Relaxed structures: Mn2CoNi

Films of Mn2CoNi with (110) faces were cut to different thicknesses. Each has the bulk's composition, and bare surfaces. The in-plane lattice was held at the bulk's, and all atoms relaxed.

The (110) surface of Mn2CoNi (P4/mmm), 4.0 Å film, spin-polarized, relaxed in PBEsol (Quantum ESPRESSO):
8
Lattice="5.656 0 0 0 4.0353 0 0 0 15.0201" pbc="T T F"
Mn 1.443 0 6.454
Mn 4.213 0 6.454
Ni 0 2.018 6.65
Co 2.828 2.018 6.634
Ni 0 0 8.37
Co 2.828 0 8.386
Mn 1.443 2.018 8.566
Mn 4.213 2.018 8.566

The (110) surface of Mn2CoNi (P4/mmm), 6.1 Å film, spin-polarized, relaxed in PBEsol (Quantum ESPRESSO):
12
Lattice="5.656 0 0 0 4.0353 0 0 0 17.0403" pbc="T T F"
Mn 1.431 0 6.478
Mn 4.225 0 6.478
Ni 0 2.018 6.65
Co 2.828 2.018 6.658
Ni 0 0 8.52
Co 2.828 0 8.52
Mn 1.445 2.018 8.52
Mn 4.211 2.018 8.52
Ni 0 2.018 10.39
Co 2.828 2.018 10.382
Mn 1.431 0 10.563
Mn 4.225 0 10.563

The (110) surface of Mn2CoNi (P4/mmm), 8.1 Å film, spin-polarized, relaxed in PBEsol (Quantum ESPRESSO):
16
Lattice="5.656 0 0 0 4.0353 0 0 0 19.0604" pbc="T T F"
Mn 1.427 0 6.475
Mn 4.229 0 6.475
Ni 0 2.018 6.669
Co 2.828 2.018 6.683
Ni 0 0 8.53
Co 2.828 0 8.533
Mn 1.438 2.018 8.531
Mn 4.218 2.018 8.531
Mn 1.438 0 10.529
Mn 4.218 0 10.529
Ni 0 2.018 10.53
Co 2.828 2.018 10.527
Ni 0 0 12.391
Co 2.828 0 12.377
Mn 1.427 2.018 12.586
Mn 4.229 2.018 12.586
